Relaxed structures: Sn5Ge4Si3

One point defect at a time was put into Sn5Ge4Si3: Si vacancy (next to 4 Sn); Ge vacancy (next to 2 Si and 2 Sn). The perfect cell has 24 atoms. Its lattice was held, and the atoms relaxed.

Sn5Ge4Si3 (Pm), relaxed in r2SCAN (our DFT code):
{"group": "Pm", "cell": {"a": 7.377, "b": 4.228, "c": 10.374, "beta": 90.09}, "sites": [["Ge", "1a", 0.009, 0, 0.0076], ["Ge", "1a", 0.3364, 0, 0.0689], ["Ge", "1b", 0.4933, 0.5, 0.9962], ["Ge", "1b", 0.8149, 0.5, 0.3479], ["Si", "1a", 0.669, 0, 0.6529], ["Si", "1a", 0.6751, 0, 0.4242], ["Si", "1b", 0.1667, 0.5, 0.6706], ["Sn", "1a", 0.3517, 0, 0.3245], ["Sn", "1a", 0.997, 0, 0.7513], ["Sn", "1b", 0.1536, 0.5, 0.4234], ["Sn", "1b", 0.5035, 0.5, 0.7404], ["Sn", "1b", 0.8299, 0.5, 0.0921]]}

Sn5Ge4Si3 (Pm), relaxed in PBEsol (our DFT code):
{"group": "Pm", "cell": {"a": 7.35, "b": 4.222, "c": 10.336, "beta": 90.01}, "sites": [["Ge", "1a", 0.6637, 0, 0.068], ["Ge", "1a", 0.9918, 0, 0.008], ["Ge", "1b", 0.1862, 0.5, 0.3484], ["Ge", "1b", 0.5067, 0.5, 0.9963], ["Si", "1a", 0.3248, 0, 0.4243], ["Si", "1a", 0.3305, 0, 0.6529], ["Si", "1b", 0.8327, 0.5, 0.6709], ["Sn", "1a", 0.0029, 0, 0.7514], ["Sn", "1a", 0.6476, 0, 0.3239], ["Sn", "1b", 0.1708, 0.5, 0.0924], ["Sn", "1b", 0.4956, 0.5, 0.7402], ["Sn", "1b", 0.8467, 0.5, 0.4233]]}

Sn5Ge4Si3 (Pm), relaxed in optB88-vdW (CP2K):
{"group": "Pm", "cell": {"a": 7.497, "b": 4.299, "c": 10.549, "beta": 90.05}, "sites": [["Ge", "1a", 0.0079, 0, 0.0075], ["Ge", "1a", 0.3365, 0, 0.0688], ["Ge", "1b", 0.4941, 0.5, 0.9954], ["Ge", "1b", 0.8148, 0.5, 0.3489], ["Si", "1a", 0.6688, 0, 0.6521], ["Si", "1a", 0.6744, 0, 0.4257], ["Si", "1b", 0.1668, 0.5, 0.6704], ["Sn", "1a", 0.3519, 0, 0.3254], ["Sn", "1a", 0.9971, 0, 0.7502], ["Sn", "1b", 0.1542, 0.5, 0.4239], ["Sn", "1b", 0.5036, 0.5, 0.7391], ["Sn", "1b", 0.8298, 0.5, 0.0927]]}

A neutral Si vacancy (next to 4 Sn) in Sn5Ge4Si3 (Pm), 24-atom cell, relaxed in r2SCAN (our DFT code):
23
Lattice="0 -8.4556 0 -7.3769 4.2278 0.0055 0.0077 -4.2278 -10.3744" pbc="T T T"
Ge -4.906 -8.4 -9.618
Ge -4.906 -4.283 -9.618
Sn -1.172 -10.57 -9.48
Sn -1.233 -6.342 -9.478
Sn -4.861 -8.209 -6.889
Sn -4.861 -4.475 -6.889
Ge -1.325 -6.342 -6.803
Ge -1.198 -2.114 -6.68
Sn -6.176 -2.114 -6.079
Si -2.386 -8.445 -6.023
Si -2.386 -4.238 -6.023
Sn -6.289 -6.342 -4.796
Si -2.466 -8.411 -3.655
Si -2.466 -4.272 -3.655
Si -6.141 -2.114 -3.516
Sn -3.842 -6.342 -2.806
Sn -7.368 -4.276 -2.788
Sn -3.655 -2.114 -2.781
Sn -7.368 0.048 -2.788
Ge -7.272 -4.261 -0.068
Ge -3.729 -2.114 -0.113
Ge -7.272 0.033 -0.068
Ge -3.772 2.114 -0.017

A neutral Si vacancy (next to 4 Sn) in Sn5Ge4Si3 (Pm), 24-atom cell, relaxed in PBEsol (our DFT code):
23
Lattice="0 -8.4446 0 -7.3496 4.2223 -0.0007 -0.001 -4.2223 -10.3358" pbc="T T T"
Ge -4.888 -8.386 -9.591
Ge -4.888 -4.281 -9.591
Sn -1.178 -10.556 -9.448
Sn -1.239 -6.333 -9.435
Sn -4.851 -8.154 -6.871
Sn -4.851 -4.513 -6.871
Ge -1.311 -6.333 -6.767
Ge -1.19 -2.111 -6.66
Sn -6.126 -2.111 -6.079
Si -2.38 -8.432 -6.008
Si -2.38 -4.235 -6.008
Sn -6.294 -6.333 -4.779
Si -2.467 -8.385 -3.643
Si -2.467 -4.282 -3.643
Si -6.118 -2.111 -3.513
Sn -3.88 -6.333 -2.79
Sn -7.346 -4.271 -2.776
Sn -3.636 -2.111 -2.785
Sn -7.346 0.048 -2.776
Ge -7.242 -4.257 -0.068
Ge -3.708 -2.111 -0.122
Ge -7.242 0.035 -0.068
Ge -3.758 2.111 -0.007

A neutral Si vacancy (next to 4 Sn) in Sn5Ge4Si3 (Pm), 24-atom cell, relaxed in optB88-vdW (CP2K):
23
Lattice="0 -8.5982 0 -7.4966 4.2991 0.0031 0.0043 -4.2991 -10.5486" pbc="T T T"
Ge -4.98 -8.539 -9.798
Ge -4.98 -4.358 -9.798
Sn -1.195 -10.748 -9.636
Sn -1.26 -6.449 -9.623
Sn -4.934 -8.34 -7.019
Sn -4.934 -4.557 -7.019
Ge -1.348 -6.449 -6.898
Ge -1.219 -2.15 -6.788
Sn -6.269 -2.15 -6.184
Si -2.433 -8.586 -6.114
Si -2.433 -4.311 -6.114
Sn -6.392 -6.449 -4.819
Si -2.512 -8.547 -3.733
Si -2.512 -4.35 -3.733
Si -6.246 -2.15 -3.58
Sn -3.909 -6.449 -2.862
Sn -3.716 -2.15 -2.857
Sn -0.008 -8.628 -2.833
Sn -0.008 -4.269 -2.833
Ge -7.392 -4.335 -0.061
Ge -3.776 -2.15 -0.141
Ge -7.392 0.036 -0.061
Ge -3.825 2.15 -0.022

A neutral Ge vacancy (next to 2 Si and 2 Sn) in Sn5Ge4Si3 (Pm), 24-atom cell, relaxed in r2SCAN (our DFT code):
23
Lattice="0 -8.4556 0 -7.3769 4.2278 0.0055 0.0077 -4.2278 -10.3744" pbc="T T T"
Ge -7.134 -8.423 -10.331
Ge -3.664 -6.342 -10.289
Ge -7.134 -4.261 -10.331
Ge -4.78 -8.508 -9.515
Ge -4.78 -4.176 -9.515
Sn -1.124 -10.57 -9.363
Sn -1.06 -6.342 -9.437
Sn -4.779 -3.832 -6.797
Sn -4.779 -0.396 -6.797
Ge -1.171 -2.114 -6.678
Sn -0.885 -6.342 -6.485
Sn -6.001 -6.342 -5.991
Si -2.29 -8.556 -5.893
Si -2.29 -4.127 -5.893
Si -6.197 -2.114 -3.919
Si -2.384 -4.152 -3.529
Si -2.384 -0.076 -3.529
Si -6.046 -6.342 -3.411
Sn -3.558 -6.342 -2.687
Sn -7.288 -4.184 -2.655
Sn -3.798 -2.114 -2.685
Sn -7.288 -0.044 -2.655
Ge -3.61 -6.342 -0.024

A neutral Ge vacancy (next to 2 Si and 2 Sn) in Sn5Ge4Si3 (Pm), 24-atom cell, relaxed in PBEsol (our DFT code):
23
Lattice="0 -8.4446 0 -7.3496 4.2223 -0.0007 -0.001 -4.2223 -10.3358" pbc="T T T"
Ge -7.115 -8.402 -10.311
Ge -7.115 -4.265 -10.311
Ge -3.668 -6.333 -10.23
Ge -4.78 -8.501 -9.447
Sn -1.067 -6.333 -9.419
Ge -4.78 -4.166 -9.447
Sn -1.134 -10.556 -9.311
Sn -4.82 -3.766 -6.713
Sn -4.82 -0.457 -6.713
Ge -1.183 -2.111 -6.626
Sn -0.825 -6.333 -6.459
Sn -5.968 -6.333 -5.983
Si -2.301 -8.527 -5.882
Si -2.301 -4.14 -5.882
Si -6.133 -2.111 -4.071
Si -2.367 -8.52 -3.517
Si -2.367 -4.147 -3.517
Si -6.034 -6.333 -3.401
Sn -3.543 -6.333 -2.682
Sn -7.234 -4.14 -2.683
Sn -3.792 -2.111 -2.673
Sn -7.234 -0.082 -2.683
Ge -3.61 -6.333 -0.012

A neutral Ge vacancy (next to 2 Si and 2 Sn) in Sn5Ge4Si3 (Pm), 24-atom cell, relaxed in optB88-vdW (CP2K):
23
Lattice="0 -8.5982 0 -7.4966 4.2991 0.0031 0.0043 -4.2991 -10.5486" pbc="T T T"
Ge -7.257 -8.557 -10.516
Ge -7.257 -4.34 -10.516
Ge -3.731 -6.449 -10.448
Ge -4.868 -8.66 -9.671
Ge -4.868 -4.238 -9.671
Sn -1.091 -6.449 -9.615
Sn -1.157 -10.748 -9.504
Sn -4.882 -3.896 -6.886
Sn -4.882 -0.403 -6.886
Ge -1.215 -2.15 -6.764
Sn -0.928 -6.449 -6.634
Sn -6.114 -6.449 -6.086
Si -2.347 -8.695 -5.979
Si -2.347 -4.202 -5.979
Si -6.234 -2.15 -3.978
Si -2.407 -8.67 -3.6
Si -2.407 -4.227 -3.6
Si -6.139 -6.449 -3.471
Sn -3.609 -6.449 -2.75
Sn -7.389 -4.249 -2.726
Sn -3.817 -2.15 -2.723
Sn -7.389 -0.05 -2.726
Ge -3.666 -6.449 -0.038
